Crystal record: Sr2V5CrO14 (Pmm2)

Sr2V5CrO14 was modelled from SrV3O7 (Pmmn) by replacing 16.7% of the V by Cr in an ordered pattern.

We optimised the atoms and lattice with plane-wave r2SCAN, keeping the symmetry. For comparison we relaxed it with the hybrid HSE06.

Computing times, on virtual CPUs of a shared Intel Xeon server
Method | k-points | One run
r2SCAN | 7×3×6 | 2.9 min on 12 CPUs
HISS | 4×2×4 | 11 min on 6 CPUs
HSE06 | 7×3×6 | 5.8 min on 16 CPUs
One run is the wall time to compute the 22-atom cell from scratch, at fixed geometry with those k-points, plus any analysis of its bands, orbitals and charges, which differs between methods.

Bulk Sr2V5CrO14 was computed with parallel spins. At its relaxed geometry under PBEsol, the lower of two antiparallel starts ends within 15 meV per magnetic atom, so the true order is left open.

The crystal is orthorhombic (Pmm2). Its primitive cell in fractional coordinates:
a, b, c = 5.26, 10.496, 5.349 Å; α, β, γ = 90°, 90°, 90°
O 0.5 0 0.1118
O 0 0.5 0.897
O 0.5 0.2975 0.9167
O 0 0.205 0.0779
O 0.5 0.7025 0.9167
O 0 0.795 0.0779
O 0.264 0.8696 0.5347
O 0.2366 0.6295 0.4629
O 0.736 0.1304 0.5347
O 0.7634 0.3705 0.4629
O 0.7634 0.6295 0.4629
O 0.736 0.8696 0.5347
O 0.2366 0.3705 0.4629
O 0.264 0.1304 0.5347
Cr 0.5 0 0.4222
V 0 0.5 0.5933
V 0.5 0.2662 0.6216
V 0 0.2346 0.3737
V 0.5 0.7338 0.6216
V 0 0.7654 0.3737
Sr 0.5 0.5 0.1429
Sr 0 0 0.8628

Property | Method and value
Band gap (eV) | r2SCAN gives 0.38, HSE06 gives 2.48
Formation energy (eV/atom) | r2SCAN gives −2.732, HSE06 gives −2.691
Spin moment per atom (μB) | r2SCAN gives 0.32, HSE06 gives 0.32
Volume per atom (Å³) | r2SCAN gives 13.42, HSE06 gives 13.89

In r2SCAN the valence edge is mainly V d, O p and Cr d; the conduction edge is mainly Cr d, O p and V d. The hybrid HISS in a DFT program disagrees on the band gap, giving 3.50 eV. PBEsol+DMFT in the program w2dynamics has no result, as its self-consistent loop didn't settle.

At 0 K, r2SCAN finds it unstable, with imaginary vibration at the zone centre (down to 355i cm⁻¹), though PBEsol in a DFT program finds no imaginary vibration at the zone centre.